Relaxed structures: Ga2NSb

Shear strain was applied to Ga2NSb between [1-100] and [0001]. The strain is the decrease of the right angle between them, in hundredths of a radian. Indices refer to the conventional cell of the ordered crystal (P3m1). Only the atoms relaxed in the strained cells.

Ga2NSb (P3m1), unstable to distortion according to a learned potential, relaxed in PBEsol (VASP):
{"group": "P3m1", "cell": {"a": 3.545, "c": 6.83}, "sites": [["Ga", "1a", 0, 0, 0.0876], ["Ga", "1b", "1/3", "2/3", 0.4409], ["N", "1a", 0, 0, 0.373], ["Sb", "1b", "1/3", "2/3", 0.8485]]}

Ga2NSb (P3m1), unstable to distortion according to a learned potential, relaxed in LDA (CP2K):
{"group": "P3m1", "cell": {"a": 3.591, "c": 6.614}, "sites": [["Ga", "1a", 0, 0, 0.0815], ["Ga", "1b", "1/3", "2/3", 0.4405], ["N", "1a", 0, 0, 0.3737], ["Sb", "1b", "1/3", "2/3", 0.8543]]}

Ga2NSb (P3m1), +1.5% shear strain between [1-100] and [0001], relaxed in PBEsol (VASP):
{"group": "Cm", "cell": {"a": 6.14, "b": 3.545, "c": 6.83, "beta": 90.86}, "sites": [["Ga", "2a", 0.0054, 0, 0.4411], ["Ga", "2a", 0.3304, 0, 0.0876], ["N", "2a", 0.3375, 0, 0.373], ["Sb", "2a", 0.4933, 0.5, 0.8482]]}

Ga2NSb (P3m1), +1.5% shear strain between [1-100] and [0001], relaxed in LDA (CP2K):
{"group": "Cm", "cell": {"a": 6.219, "b": 3.59, "c": 6.612, "beta": 90.86}, "sites": [["Ga", "2a", 0.0047, 0, 0.4406], ["Ga", "2a", 0.3305, 0, 0.0815], ["N", "2a", 0.3372, 0, 0.3738], ["Sb", "2a", 0.4942, 0.5, 0.8541]]}

Ga2NSb (P3m1), +3% shear strain between [1-100] and [0001], relaxed in PBEsol (VASP):
{"group": "Cm", "cell": {"a": 6.14, "b": 3.545, "c": 6.831, "beta": 91.72}, "sites": [["Ga", "2a", 0.0103, 0, 0.4414], ["Ga", "2a", 0.3279, 0, 0.0877], ["N", "2a", 0.3412, 0, 0.3732], ["Sb", "2a", 0.4873, 0.5, 0.8477]]}

Ga2NSb (P3m1), +3% shear strain between [1-100] and [0001], relaxed in LDA (CP2K):
{"group": "Cm", "cell": {"a": 6.219, "b": 3.59, "c": 6.613, "beta": 91.72}, "sites": [["Ga", "2a", 0.0088, 0, 0.4409], ["Ga", "2a", 0.3285, 0, 0.0815], ["N", "2a", 0.3403, 0, 0.3739], ["Sb", "2a", 0.4891, 0.5, 0.8537]]}

Ga2NSb (P3m1), +4.5% shear strain between [1-100] and [0001], relaxed in PBEsol (VASP):
{"group": "Cm", "cell": {"a": 6.141, "b": 3.545, "c": 6.832, "beta": 92.58}, "sites": [["Ga", "2a", 0.0158, 0, 0.442], ["Ga", "2a", 0.3249, 0, 0.0877], ["N", "2a", 0.3453, 0, 0.3733], ["Sb", "2a", 0.4806, 0.5, 0.847]]}

Ga2NSb (P3m1), +4.5% shear strain between [1-100] and [0001], relaxed in r2SCAN (VASP) (doubtful: it relaxed to a cell whose proportions differ from the given one's by over 8%):
{"group": "Cm", "cell": {"a": 6.401, "b": 3.695, "c": 6.535, "beta": 92.59}, "sites": [["Ga", "2a", 0.0081, 0, 0.4412], ["Ga", "2a", 0.3294, 0, 0.0764], ["N", "2a", 0.3396, 0, 0.3731], ["Sb", "2a", 0.4896, 0.5, 0.8593]]}

Ga2NSb (P3m1), +4.5% shear strain between [1-100] and [0001], relaxed in LDA (CP2K):
{"group": "Cm", "cell": {"a": 6.22, "b": 3.59, "c": 6.614, "beta": 92.58}, "sites": [["Ga", "2a", 0.0127, 0, 0.4413], ["Ga", "2a", 0.3265, 0, 0.0816], ["N", "2a", 0.3433, 0, 0.374], ["Sb", "2a", 0.4841, 0.5, 0.8531]]}
